Crystal record: Y2FeO4 (I4/mmm)

This crystal was modelled from La2CuO4 (Cmce) by replacing Cu by Fe, then replacing La by Y.

VASP relaxed the cell in PBEsol, with PBE PAW potentials (O, Fe, Y_sv), a 520 eV cutoff, Gaussian smearing of 0.1 eV. A copy was also relaxed with the machine-learned potential SevenNet-l3i5 and r2SCAN (VASP).

Computing times, on virtual CPUs of a shared Intel Xeon server
Method | k-points | One run
PBEsol (VASP) | 10×10×10 | 86 s on 4 CPUs
r2SCAN (VASP) | 10×10×10 | 2.7 min on 16 CPUs
SevenNet-l3i5 | n/a | under 1 s on 1 CPU
One run is the wall time to compute the 7-atom cell from scratch, at fixed geometry with those k-points, plus any analysis of its bands, orbitals and charges, which differs between methods.

A machine-learned potential finds that this structure, once disturbed, distorts and gains at least 179 meV per atom. PBEsol often misses the gap of magnetic compounds like this one. The density of states is a broadened average over interpolated bands, and can be 20% or more from the value at the Fermi level itself. Bulk Y2FeO4 was computed with parallel spins. At its relaxed geometry under PBEsol, one antiparallel start ends about 420 meV per magnetic atom higher, and no other order was tried.

The crystal is tetragonal (I4/mmm). Its primitive cell in extended XYZ format, in Å:
7
Lattice="2.5882 0 -2.5882 2.5882 0 2.5882 2.5882 -6.0452 0" pbc="T T T"
O 1.294 0 -1.294
O 1.294 0 1.294
O 2.588 -3.834 0
O 5.176 -2.211 0
Fe 0 0 0
Y 5.176 -4.369 0
Y 2.588 -1.676 0

At 0 K, SevenNet-l3i5 finds it unstable, with imaginary vibration at the zone centre (down to 147i cm⁻¹).

Property | Method and value
Formation energy (eV/atom) | PBEsol gives −2.707
Spin moment per atom (μB) | PBEsol gives 0.36, r2SCAN gives 0.48
Volume per atom (Å³) | PBEsol gives 11.57, SevenNet-l3i5 gives 13.10
Density of states at E_F (states/eV per atom) | PBEsol gives 0.28, r2SCAN gives 0.24

It has no band gap in PBEsol, and the states at the Fermi level are mainly Fe d. RPA@r2SCAN in the program VASP has no result, as it didn't converge within the allowed steps. PBEsol+DMFT in the program w2dynamics has no result, as its Monte Carlo chains stayed in different states.